Relaxed structures: W3Mo5N8

Hydrostatic pressure was applied to W3Mo5N8. The atoms and the lattice relaxed at each pressure.

W3Mo5N8 (P-3m1), relaxed in vdW-DF-C09 (SIESTA):
{"group": "P-3m1", "cell": {"a": 2.842, "c": 22.839}, "sites": [["Mo", "1a", 0, 0, 0], ["Mo", "2c", 0, 0, 0.2509], ["Mo", "2c", 0, 0, 0.3745], ["N", "2d", "1/3", "2/3", 0.314], ["N", "2d", "1/3", "2/3", 0.4357], ["N", "2d", "1/3", "2/3", 0.8154], ["N", "2d", "1/3", "2/3", 0.9347], ["W", "1b", 0, 0, 0.5], ["W", "2c", 0, 0, 0.1252]]}

W3Mo5N8 (P-3m1), at 3 GPa, relaxed in r2SCAN (VASP):
{"group": "P-3m1", "cell": {"a": 2.842, "c": 22.911}, "sites": [["Mo", "1a", 0, 0, 0], ["Mo", "2c", 0, 0, 0.251], ["Mo", "2c", 0, 0, 0.3746], ["N", "2d", "1/3", "2/3", 0.3146], ["N", "2d", "1/3", "2/3", 0.4354], ["N", "2d", "1/3", "2/3", 0.8159], ["N", "2d", "1/3", "2/3", 0.934], ["W", "1b", 0, 0, 0.5], ["W", "2c", 0, 0, 0.1252]]}

W3Mo5N8 (P-3m1), at 3 GPa, relaxed in PBEsol (Quantum ESPRESSO):
{"group": "P-3m1", "cell": {"a": 2.826, "c": 22.674}, "sites": [["Mo", "1a", 0, 0, 0], ["Mo", "2c", 0, 0, 0.2509], ["Mo", "2c", 0, 0, 0.3744], ["N", "2d", "1/3", "2/3", 0.314], ["N", "2d", "1/3", "2/3", 0.4355], ["N", "2d", "1/3", "2/3", 0.8152], ["N", "2d", "1/3", "2/3", 0.9348], ["W", "1b", 0, 0, 0.5], ["W", "2c", 0, 0, 0.1252]]}

W3Mo5N8 (P-3m1), at 3 GPa, relaxed in vdW-DF-C09 (SIESTA):
{"group": "P-3m1", "cell": {"a": 2.835, "c": 22.788}, "sites": [["Mo", "1a", 0, 0, 0], ["Mo", "2c", 0, 0, 0.251], ["Mo", "2c", 0, 0, 0.3746], ["N", "2d", "1/3", "2/3", 0.314], ["N", "2d", "1/3", "2/3", 0.4358], ["N", "2d", "1/3", "2/3", 0.8153], ["N", "2d", "1/3", "2/3", 0.9347], ["W", "1b", 0, 0, 0.5], ["W", "2c", 0, 0, 0.1252]]}

W3Mo5N8 (P-3m1), at 6 GPa, relaxed in r2SCAN (VASP):
{"group": "P-3m1", "cell": {"a": 2.835, "c": 22.861}, "sites": [["Mo", "1a", 0, 0, 0], ["Mo", "2c", 0, 0, 0.251], ["Mo", "2c", 0, 0, 0.3746], ["N", "2d", "1/3", "2/3", 0.3146], ["N", "2d", "1/3", "2/3", 0.4354], ["N", "2d", "1/3", "2/3", 0.8159], ["N", "2d", "1/3", "2/3", 0.9341], ["W", "1b", 0, 0, 0.5], ["W", "2c", 0, 0, 0.1252]]}

W3Mo5N8 (P-3m1), at 6 GPa, relaxed in PBEsol (Quantum ESPRESSO):
{"group": "P-3m1", "cell": {"a": 2.819, "c": 22.628}, "sites": [["Mo", "1a", 0, 0, 0], ["Mo", "2c", 0, 0, 0.2509], ["Mo", "2c", 0, 0, 0.3744], ["N", "2d", "1/3", "2/3", 0.314], ["N", "2d", "1/3", "2/3", 0.4355], ["N", "2d", "1/3", "2/3", 0.8151], ["N", "2d", "1/3", "2/3", 0.9349], ["W", "1b", 0, 0, 0.5], ["W", "2c", 0, 0, 0.1252]]}

W3Mo5N8 (P-3m1), at 6 GPa, relaxed in vdW-DF-C09 (SIESTA):
{"group": "P-3m1", "cell": {"a": 2.827, "c": 22.741}, "sites": [["Mo", "1a", 0, 0, 0], ["Mo", "2c", 0, 0, 0.2509], ["Mo", "2c", 0, 0, 0.3745], ["N", "2d", "1/3", "2/3", 0.314], ["N", "2d", "1/3", "2/3", 0.4358], ["N", "2d", "1/3", "2/3", 0.8153], ["N", "2d", "1/3", "2/3", 0.9348], ["W", "1b", 0, 0, 0.5], ["W", "2c", 0, 0, 0.1252]]}

W3Mo5N8 (P-3m1), at 12 GPa, relaxed in r2SCAN (VASP):
{"group": "P-3m1", "cell": {"a": 2.82, "c": 22.766}, "sites": [["Mo", "1a", 0, 0, 0], ["Mo", "2c", 0, 0, 0.2509], ["Mo", "2c", 0, 0, 0.3746], ["N", "2d", "1/3", "2/3", 0.3145], ["N", "2d", "1/3", "2/3", 0.4354], ["N", "2d", "1/3", "2/3", 0.8157], ["N", "2d", "1/3", "2/3", 0.9343], ["W", "1b", 0, 0, 0.5], ["W", "2c", 0, 0, 0.1252]]}

W3Mo5N8 (P-3m1), at 12 GPa, relaxed in PBEsol (Quantum ESPRESSO):
{"group": "P-3m1", "cell": {"a": 2.805, "c": 22.54}, "sites": [["Mo", "1a", 0, 0, 0], ["Mo", "2c", 0, 0, 0.2509], ["Mo", "2c", 0, 0, 0.3744], ["N", "2d", "1/3", "2/3", 0.314], ["N", "2d", "1/3", "2/3", 0.4355], ["N", "2d", "1/3", "2/3", 0.815], ["N", "2d", "1/3", "2/3", 0.935], ["W", "1b", 0, 0, 0.5], ["W", "2c", 0, 0, 0.1252]]}

W3Mo5N8 (P-3m1), at 12 GPa, relaxed in vdW-DF-C09 (SIESTA):
{"group": "P-3m1", "cell": {"a": 2.812, "c": 22.656}, "sites": [["Mo", "1a", 0, 0, 0], ["Mo", "2c", 0, 0, 0.2508], ["Mo", "2c", 0, 0, 0.3745], ["N", "2d", "1/3", "2/3", 0.314], ["N", "2d", "1/3", "2/3", 0.4357], ["N", "2d", "1/3", "2/3", 0.8151], ["N", "2d", "1/3", "2/3", 0.9349], ["W", "1b", 0, 0, 0.5], ["W", "2c", 0, 0, 0.1252]]}
